Y3Cr7B2 (P63/mmc)

The starting structure is that of Lu3Ni7B2 (P63/mmc), with Ni replaced by Cr, and Lu replaced by Y.

Method
VASP relaxed the atoms and the lattice in PBE, with PBE PAW potentials (B, Cr_pv, Y_sv), a 520 eV cutoff, Gaussian smearing of 0.1 eV and 6×6×2 k-points along the computed cell's own vectors. The spins are collinear and spin–orbit coupling is left out, so no moment has an orbital part. An atom's moment is the part within a sphere round it, so the atoms' moments needn't add up to the cell's. In a test, such moments on V to Ni lay typically 0.2 to 0.4 μB from measured ordered moments. In a test, a search of spin orders like the one below ended with antiparallel spins for three in four known antiferromagnets, and with parallel ones for seven in eight ferromagnets.

Computing times, on virtual CPUs of a shared server
Method | k-points | Work | Runs | Total CPU time
PBE (VASP) | 6×6×2 | 1 cell of 24 atoms, relaxed | 3 | 4.1 h
A total includes any relaxation, mostly from another method's geometry, and further runs for band edges, spin states, other properties or references, whose cells and meshes can differ.

The PBE formation energy is against the pure elements, each relaxed by the same method, and has no fitted corrections. In a test on known compounds, such values lay typically 0.05 eV per atom from measured enthalpies, and over 0.18 in one case of ten.

Results
Property | Method and value
Net spin moment of the 24-atom cell | PBE gives 0.21 μB
Formation energy | PBE gives 0.137 eV/atom
Volume | PBE gives 14.48 Å³ per atom

In PBE the state given has parallel spins, and no gap or one of under 0.1 eV. Its spins started with sizes of 3 μB on Cr. The crystal was first relaxed from a start with parallel spins, and one other pattern of signs was then tried at that geometry. The first state is the one given. The other had antiparallel spins that cancel, and lay within 1 meV per atom of Cr of it, above or below. So small a difference leaves the true order open. The relaxation kept the symmetry of the atoms and their starting spins. Any distortions of under 0.02 Å were then averaged out.

As the formation energy is positive, the crystal is unstable against its elements in this method.

Structure
The crystal is hexagonal (P63/mmc). Its 24-atom cell in extended XYZ format, in Å:
24
Lattice="5.1808 0 0 -2.5904 4.4867 0 0 0 14.9502" pbc="T T T"
B 2.59 1.496 11.213
B 0 2.991 3.738
B 0 0 11.213
B 0 0 3.738
Cr 0 0 7.475
Cr 0 0 0
Cr 1.29 0.745 9.629
Cr 1.3 3.742 2.154
Cr 3.891 0.745 9.629
Cr 2.59 2.997 9.629
Cr 0 1.49 2.154
Cr -1.3 3.742 2.154
Cr 1.3 3.742 5.321
Cr 0 1.49 5.321
Cr -1.3 3.742 5.321
Cr 3.891 0.745 12.796
Cr 2.59 2.997 12.796
Cr 1.29 0.745 12.796
Y 2.59 1.496 0.544
Y 0 2.991 8.019
Y 0 2.991 14.406
Y 2.59 1.496 6.931
Y 2.59 1.496 3.738
Y 0 2.991 11.213

Spin moments in μB, in the same order of atoms:
PBE: −0.01 −0.01 −0.01 −0.01 −0.71 −0.71 0.14 0.14 0.14 0.14 0.14 0.14 0.14 0.14 0.14 0.14 0.14 0.14 0.01 0.01 0.01 0.01 −0.02 −0.02